Relaxed structures: MnPSiO

In MnPSiO, every Mn atom was replaced by V, Cr, Co or Ni. Each began in the structure of MnPSiO, and the atoms and the lattice relaxed within its symmetry.

MnPSiO (Pmc21), spin-polarized, unstable to distortion according to a learned potential, relaxed in r2SCAN (VASP):
{"group": "Pmc2_1", "cell": {"a": 3.478, "b": 8.02, "c": 4.646}, "sites": [["Mn", "2a", 0, 0.097, 0.0046], ["O", "2b", 0.5, 0.44, 0.9167], ["P", "2a", 0, 0.2132, 0.4985], ["Si", "2b", 0.5, 0.3779, 0.5803]]}

NiPSiO (Pmc21), unstable to distortion according to a learned potential, relaxed in r2SCAN (VASP):
{"group": "Pmc2_1", "cell": {"a": 3.576, "b": 7.606, "c": 4.244}, "sites": [["Ni", "2a", 0, 0.089, 0.9888], ["O", "2b", 0.5, 0.4298, 0.9479], ["P", "2a", 0, 0.1954, 0.4835], ["Si", "2b", 0.5, 0.3653, 0.5799]]}

NiPSiO (Pmc21), held on the lattice of MnPSiO, relaxed in PBEsol (VASP):
{"group": "Pmc2_1", "cell": {"a": 3.466, "b": 7.928, "c": 4.456}, "sites": [["Ni", "2a", 0, 0.0836, 0.0045], ["O", "2b", 0.5, 0.4407, 0.9226], ["P", "2a", 0, 0.1902, 0.4971], ["Si", "2b", 0.5, 0.3677, 0.5758]]}
